Relaxed structures: Li2TaNbO6

In Li2TaNbO6, one Li atom in 8 (site 1 of 2) was replaced by Pt or Pb. All runs used one cell of 40 atoms, in which the atoms and the lattice relaxed.

Pt substituting for Li (site 1 of 2) in Li2TaNbO6 (R3), 1 in 8, spin-polarized, relaxed in PBE (VASP):
{"group": "R3", "cell": {"a": 10.548, "c": 14.641}, "sites": [["Li", "3a", 0, 0, 0.6363], ["Li", "9b", 0.0028, 0.5038, 0.358], ["Li", "9b", 0.0057, 0.4999, 0.6361], ["Nb", "3a", 0, 0, 0.1458], ["Nb", "9b", 0.1652, 0.3358, 0.483], ["O", "9b", 0.0036, 0.3161, 0.5787], ["O", "9b", 0.007, 0.8441, 0.24], ["O", "9b", 0.0087, 0.821, 0.577], ["O", "9b", 0.0202, 0.6692, 0.0926], ["O", "9b", 0.0255, 0.1741, 0.0903], ["O", "9b", 0.149, 0.4737, 0.0915], ["O", "9b", 0.1578, 0.0126, 0.7599], ["O", "9b", 0.1743, 0.149, 0.9124], ["Pt", "3a", 0, 0, 0.3507], ["Ta", "3a", 0, 0, 0.8538], ["Ta", "9b", 0.1656, 0.8299, 0.1851]]}

Pb substituting for Li (site 1 of 2) in Li2TaNbO6 (R3), 1 in 8, spin-polarized, relaxed in PBE (VASP):
{"group": "R3", "cell": {"a": 10.768, "c": 15.637}, "sites": [["Li", "3a", 0, 0, 0.6246], ["Li", "9b", 0.0129, 0.393, 0.364], ["Li", "9b", 0.0669, 0.8086, 0.0003], ["Nb", "3a", 0, 0, 0.1413], ["Nb", "9b", 0.1574, 0.819, 0.4914], ["O", "9b", 0.0006, 0.2183, 0.4236], ["O", "9b", 0.0156, 0.3098, 0.5765], ["O", "9b", 0.0287, 0.171, 0.086], ["O", "9b", 0.038, 0.8763, 0.2335], ["O", "9b", 0.0403, 0.6791, 0.0953], ["O", "9b", 0.1572, 0.6723, 0.2352], ["O", "9b", 0.1632, 0.027, 0.7588], ["O", "9b", 0.1664, 0.1468, 0.9019], ["Pb", "3a", 0, 0, 0.356], ["Ta", "3a", 0, 0, 0.8352], ["Ta", "9b", 0.158, 0.3386, 0.1812]]}
